Relaxed structures: YLu3S8

In YLu3S8, every Y atom was replaced by Sc or La. Each began in the structure of YLu3S8, and the atoms and the lattice relaxed within its symmetry.

YLu3S8 (P1), relaxed in r2SCAN (our DFT code):
12
Lattice="-4.3777 2.0898 -0.0115 4.3783 6.2707 0.0122 -3.677 -2.091 -7.2064" pbc="T T T"
S -4.98 2.055 -6.132
S -0.571 4.213 -6.115
Y -2.272 2.091 -5.607
Lu -2.269 6.269 -5.618
S -3.042 -0.035 -3.907
S -3.046 4.214 -3.906
S -0.635 6.262 -3.279
S -0.63 2.097 -3.246
Lu -1.403 -0.003 -1.597
Lu -1.413 4.183 -1.597
S -3.087 2.081 -1.114
S 1.291 4.189 -1.117

YLu3S8 (P1), relaxed in vdW-DF2 (VASP):
12
Lattice="-4.4665 2.1404 -0.0182 4.4662 6.4208 0.019 -3.7617 -2.1408 -7.4312" pbc="T T T"
S -5.092 2.112 -6.345
S -0.602 4.308 -6.321
Y -2.328 2.14 -5.779
Lu -2.325 6.422 -5.788
S -3.104 -0.026 -4.037
S -3.109 4.306 -4.038
S -0.655 2.145 -3.353
S -0.657 6.415 -3.376
Lu -1.434 -0.003 -1.647
Lu -1.442 4.282 -1.65
S -3.147 2.133 -1.126
S 1.323 4.287 -1.122

YLu3S8 (P1), relaxed in r2SCAN+rVV10 (our DFT code):
12
Lattice="-4.3716 2.0745 -0.0098 4.3723 6.2249 0.0105 -3.6693 -2.0758 -7.1763" pbc="T T T"
S -4.964 2.04 -6.1
S -0.561 4.183 -6.086
Y -2.267 2.076 -5.586
Lu -2.264 6.223 -5.596
S -3.035 -0.035 -3.888
S -3.039 4.184 -3.886
S -0.635 6.217 -3.268
S -0.629 2.082 -3.235
Lu -1.401 -0.003 -1.589
Lu -1.411 4.152 -1.588
S -3.089 2.065 -1.113
S 1.283 4.158 -1.118

Lu3ScS8 (P1), relaxed in PBEsol (our DFT code):
12
Lattice="-4.3052 2.0332 -0.0131 4.3057 6.1004 0.0133 -3.6191 -2.0337 -7.0038" pbc="T T T"
S -4.853 2.077 -5.896
S -0.588 4.021 -5.888
Sc -2.226 2.035 -5.464
Lu -2.233 6.101 -5.456
S -2.975 0.046 -3.845
S -2.972 4.023 -3.841
S -0.647 2.023 -3.233
S -0.636 6.109 -3.193
Lu -1.397 0.002 -1.539
Lu -1.379 4.064 -1.537
S -3.06 2.044 -1.092
S 1.252 4.055 -1.038

Lu3ScS8 (P1), relaxed in vdW-DF2 (VASP):
12
Lattice="-4.4339 2.1054 -0.0235 4.4341 6.3163 0.0237 -3.743 -2.1057 -7.3426" pbc="T T T"
S -5.028 2.154 -6.23
S -0.636 4.16 -6.219
Sc -2.3 2.11 -5.723
Lu -2.316 6.313 -5.707
S -3.085 0.048 -4.041
S -3.077 4.164 -4.029
S -0.661 2.098 -3.383
S -0.656 6.324 -3.344
Lu -1.438 0.002 -1.628
Lu -1.423 4.209 -1.614
S -3.135 2.116 -1.1
S 1.299 4.199 -1.036

LaLu3S8 (P1), relaxed in PBEsol (our DFT code):
12
Lattice="-4.3378 2.1371 -0.0082 4.3451 6.4265 0.0168 -3.6445 -2.1514 -7.1315" pbc="T T T"
S -4.992 2.011 -6.086
S -0.547 4.39 -6.065
Lu -2.256 6.408 -5.598
La -2.247 2.139 -5.489
S -2.995 -0.16 -3.86
S -3.029 4.423 -3.841
S -0.632 6.387 -3.237
S -0.613 2.176 -3.037
Lu -1.37 -0.03 -1.598
Lu -1.409 4.311 -1.583
S -3.031 2.096 -1.191
S 1.297 4.321 -1.154

LaLu3S8 (P1), relaxed in vdW-DF2 (VASP):
12
Lattice="-4.4832 2.191 -0.0149 4.4865 6.58 0.0246 -3.7751 -2.2022 -7.5319" pbc="T T T"
S -5.17 2.066 -6.493
S -0.573 4.494 -6.438
Lu -2.337 6.572 -5.89
La -2.342 2.188 -5.813
S -3.1 -0.138 -4.052
S -3.14 4.507 -4.047
S -0.645 6.549 -3.418
S -0.641 2.221 -3.267
Lu -1.427 -0.018 -1.674
Lu -1.456 4.404 -1.685
S -3.148 2.148 -1.181
S 1.35 4.419 -1.173

LaLu3S8 (P1), relaxed in r2SCAN+rVV10 (our DFT code):
12
Lattice="-4.3789 2.1308 -0.0073 4.3847 6.4045 0.017 -3.677 -2.1445 -7.2539" pbc="T T T"
S -5.034 2.003 -6.219
S -0.54 4.378 -6.186
Lu -2.274 6.389 -5.682
La -2.273 2.132 -5.593
S -3.029 -0.154 -3.905
S -3.064 4.404 -3.89
S -0.625 6.368 -3.3
S -0.611 2.166 -3.125
Lu -1.387 -0.024 -1.62
Lu -1.425 4.29 -1.615
S -3.072 2.089 -1.174
S 1.307 4.304 -1.157

Lu3ScS8 (P1), held on the lattice of YLu3S8, relaxed in r2SCAN (our DFT code):
12
Lattice="-4.3777 2.0894 -0.0115 4.3783 6.2692 0.0122 -3.6771 -2.0904 -7.207" pbc="T T T"
S -4.958 2.131 -6.102
S -0.615 4.135 -6.099
Sc -2.254 2.093 -5.617
Lu -2.268 6.266 -5.603
S -3.041 0.041 -3.956
S -3.036 4.139 -3.948
S -0.638 2.081 -3.322
S -0.631 6.277 -3.285
Lu -1.418 0.001 -1.597
Lu -1.406 4.177 -1.586
S -3.087 2.099 -1.086
S 1.291 4.169 -1.037

Lu3ScS8 (P1), held on the lattice of YLu3S8, relaxed in PBEsol (our DFT code):
12
Lattice="-4.3386 2.0738 -0.01 4.3393 6.223 0.0106 -3.6421 -2.075 -7.0758" pbc="T T T"
S -4.904 2.117 -5.963
S -0.604 4.103 -5.96
Sc -2.239 2.077 -5.517
Lu -2.248 6.221 -5.506
S -3 0.045 -3.892
S -2.996 4.104 -3.886
S -0.645 2.064 -3.261
S -0.634 6.231 -3.219
Lu -1.403 0.002 -1.561
Lu -1.388 4.146 -1.555
S -3.065 2.084 -1.092
S 1.278 4.137 -1.042

Lu3ScS8 (P1), held on the lattice of YLu3S8, relaxed in vdW-DF2 (VASP):
12
Lattice="-4.4669 2.1404 -0.0184 4.4668 6.4209 0.0192 -3.7624 -2.1409 -7.4309" pbc="T T T"
S -5.073 2.189 -6.313
S -0.646 4.23 -6.307
Sc -2.305 2.146 -5.794
Lu -2.327 6.417 -5.773
S -3.106 0.046 -4.089
S -3.098 4.235 -4.076
S -0.66 2.132 -3.423
S -0.656 6.428 -3.382
Lu -1.447 0.001 -1.65
Lu -1.435 4.278 -1.632
S -3.144 2.15 -1.099
S 1.321 4.269 -1.043
